Relaxed structures: Zr4Co7Ge6

The amount of Mn in Zr4Co7Ge6 was varied, by putting it in place of one Zr atom in cells of 34 and 17 atoms. In each cell the atoms and the lattice relaxed.

Zr4Co7Ge6 (Im-3m), relaxed in HSE12s:
{"group": "Im-3m", "cell": {"a": 7.77}, "sites": [["Co", "2a", 0, 0, 0], ["Co", "12d", 0, 0.25, 0.5], ["Ge", "12e", 0, 0, 0.3204], ["Zr", "8c", 0.25, 0.25, 0.25]]}

Mn substituting for Zr in Zr4Co7Ge6 (Im-3m), 12.5% Mn, spin-polarized, relaxed in r2SCAN (doubtful: the cells may be in different spin or electronic states, so their differences needn't come from the stated change):
{"group": "R-3m", "cell": {"a": 11.054, "c": 13.7}, "sites": [["Co", "6c", 0, 0, 0.2567], ["Co", "18f", 0, 0.2441, 0], ["Co", "18g", 0, 0.2534, 0.5], ["Ge", "18h", 0.1009, 0.2018, 0.1456], ["Ge", "18h", 0.1056, 0.2112, 0.6431], ["Mn", "3a", 0, 0, 0], ["Zr", "3b", 0, 0, 0.5], ["Zr", "9d", 0, 0.5, 0.5], ["Zr", "9e", 0, 0.5, 0]]}

Mn substituting for Zr in Zr4Co7Ge6 (Im-3m), 12.5% Mn, spin-polarized, relaxed in PBEsol:
{"group": "R-3m", "cell": {"a": 10.931, "c": 13.489}, "sites": [["Co", "6c", 0, 0, 0.2559], ["Co", "18f", 0, 0.2468, 0], ["Co", "18g", 0, 0.2525, 0.5], ["Ge", "18h", 0.102, 0.204, 0.142], ["Ge", "18h", 0.1072, 0.2144, 0.6423], ["Mn", "3a", 0, 0, 0], ["Zr", "3b", 0, 0, 0.5], ["Zr", "9d", 0, 0.5, 0.5], ["Zr", "9e", 0, 0.5, 0]]}

Mn substituting for Zr in Zr4Co7Ge6 (Im-3m), 25% Mn, spin-polarized, relaxed in r2SCAN:
{"group": "R-3m", "cell": {"a": 10.932, "c": 6.794}, "sites": [["Co", "3a", 0, 0, 0], ["Co", "18g", 0, 0.2495, 0.5], ["Ge", "18h", 0.1039, 0.2079, 0.2191], ["Mn", "3b", 0, 0, 0.5], ["Zr", "9d", 0, 0.5, 0.5]]}

Mn substituting for Zr in Zr4Co7Ge6 (Im-3m), 25% Mn, spin-polarized, relaxed in PBEsol:
{"group": "R-3m", "cell": {"a": 10.847, "c": 6.754}, "sites": [["Co", "3a", 0, 0, 0], ["Co", "18g", 0, 0.2485, 0.5], ["Ge", "18h", 0.1031, 0.2062, 0.2189], ["Mn", "3b", 0, 0, 0.5], ["Zr", "9d", 0, 0.5, 0.5]]}
